Relaxed structures: Si2CGe

Films of Si2CGe with (010) faces were cut to different thicknesses. Each has the bulk's composition, and bare surfaces. Indices refer to the conventional cell of the ordered crystal (Cm). The in-plane lattice was held at the bulk's, and all atoms relaxed.

Si2CGe (Cm), relaxed in PBE (GPAW):
{"group": "Cm", "cell": {"a": 11.519, "b": 3.448, "c": 6.24, "beta": 99.57}, "sites": [["C", "2a", 0.0052, 0, 0.0306], ["C", "2a", 0.2433, 0.5, 0.2222], ["Ge", "2a", 0.2546, 0, 0.7562], ["Ge", "2a", 0.4959, 0, 0.5043], ["Si", "2a", 0.1751, 0, 0.0879], ["Si", "2a", 0.2002, 0.5, 0.5057], ["Si", "2a", 0.4149, 0.5, 0.2694], ["Si", "2a", 0.4608, 0, 0.8739]]}

The (010) surface of Si2CGe (Cm), 3.4 Å film, relaxed in PBE (GPAW):
16
Lattice="6.2396 -0.0033 0 -1.9096 11.3592 0 0 0 14.7221" pbc="T T F"
Ge 3.257 0.447 5.699
Ge 3.445 8.349 5.666
Si 3.204 10.551 6.667
Si -0.086 10.493 7.042
Si -1.007 7.48 7.078
Si 2.839 2.219 7.337
C 1.201 3.044 7.304
C -0.688 5.683 7.256
Si 1.884 7.899 7.385
C 0.247 8.724 7.418
C 0.266 0.003 7.466
Si -0.053 1.801 7.644
Si 0.869 4.813 7.68
Si 4.158 4.871 8.056
Ge 2.302 6.127 9.023
Ge 4.399 2.669 9.056

The (010) surface of Si2CGe (Cm), 5.2 Å film, relaxed in PBE (GPAW):
24
Lattice="6.2396 -0.0033 0 -1.9096 11.3592 0 0 0 16.4441" pbc="T T F"
Ge 3.375 8.363 5.904
Ge 0.92 11.111 5.925
C -0.414 5.853 6.624
Si 2.564 2.011 6.675
C 0.954 2.857 6.696
Si 0.94 4.681 6.799
Si 3.157 10.585 6.907
Si -0.774 7.617 6.951
C 0.023 0.05 8.222
Si 0.125 2.019 8.222
Ge 4.168 2.997 8.222
Si 4.894 5.386 8.222
Ge 2.536 5.968 8.222
Si 2.172 8.509 8.222
C 0.25 8.715 8.222
Si -0.077 10.678 8.222
Si -0.774 7.617 9.493
Si 3.157 10.585 9.537
Si 0.94 4.681 9.645
C 0.954 2.857 9.748
Si 2.564 2.011 9.769
C -0.414 5.853 9.82
Ge 3.375 8.363 10.54
Ge 0.92 11.111 10.519

The (010) surface of Si2CGe (Cm), 6.9 Å film, relaxed in PBE (GPAW):
32
Lattice="6.2396 -0.0033 0 -1.9096 11.3592 0 0 0 18.1662" pbc="T T F"
Ge 3.308 8.468 5.868
Ge 1.064 11.121 6.079
Si 2.618 2.048 6.721
C -0.529 5.801 6.73
C 1.016 2.873 6.789
Si 0.896 4.695 6.775
Si -0.896 7.559 6.931
Si 3.284 10.589 7.007
Ge 4.266 2.947 8.116
Si 1.928 8.209 8.077
Si 0.221 2.004 8.235
Si 4.659 5.278 8.164
Ge 2.35 5.859 8.155
Si -0.05 10.497 8.191
C 0.156 0.045 8.275
C 0.034 8.537 8.266
C 0.989 2.858 9.9
C -0.799 5.724 9.892
Si -0.734 7.683 9.931
Ge 3.305 0.179 10.012
Si 0.905 4.817 9.975
Si 3.704 10.958 10.002
Si 2.883 2.529 10.089
Ge 3.311 8.627 10.05
Si 0.059 1.879 11.235
Si 4.238 4.91 11.159
C 0.426 0.122 11.436
Si 1.664 7.728 11.445
C 0.061 8.552 11.377
Si -0.058 10.375 11.391
Ge 2.019 5.442 12.087
Ge 4.263 2.789 12.298

The (010) surface of Si2CGe (Cm), 8.6 Å film, relaxed in PBE (GPAW):
40
Lattice="6.2396 -0.0033 0 -1.9096 11.3592 0 0 0 19.8882" pbc="T T F"
Ge 3.382 8.486 5.782
Ge 1.011 11.124 5.956
Si 2.58 2.017 6.712
C 0.972 2.826 6.826
Si 0.904 4.635 6.807
C -0.486 5.766 6.792
Si -0.892 7.516 6.959
Si 3.208 10.577 6.982
Si 1.962 8.224 7.985
Ge 4.21 2.962 8.122
Ge 2.434 5.868 8.082
Si -0.101 10.514 8.085
C 0.068 0.049 8.286
Si 0.139 2.006 8.28
Si 4.748 5.292 8.294
C 0.06 8.549 8.267
Si 2.735 2.297 9.944
C 0.888 2.792 9.944
Si 1.022 4.783 9.944
C -0.621 5.797 9.944
Si -0.593 7.757 9.944
Ge 3.324 8.553 9.944
Si 3.554 10.897 9.944
Ge 1.158 11.312 9.944
C 0.068 0.049 11.602
Si 0.139 2.006 11.608
Si 4.748 5.292 11.594
C 0.06 8.549 11.621
Ge 4.21 2.962 11.767
Ge 2.434 5.868 11.807
Si -0.101 10.514 11.803
Si 1.962 8.224 11.903
Si -0.892 7.516 12.93
Si 3.208 10.577 12.906
C 0.972 2.826 13.062
Si 0.904 4.635 13.081
C -0.486 5.766 13.097
Si 2.58 2.017 13.176
Ge 1.011 11.124 13.932
Ge 3.382 8.486 14.106
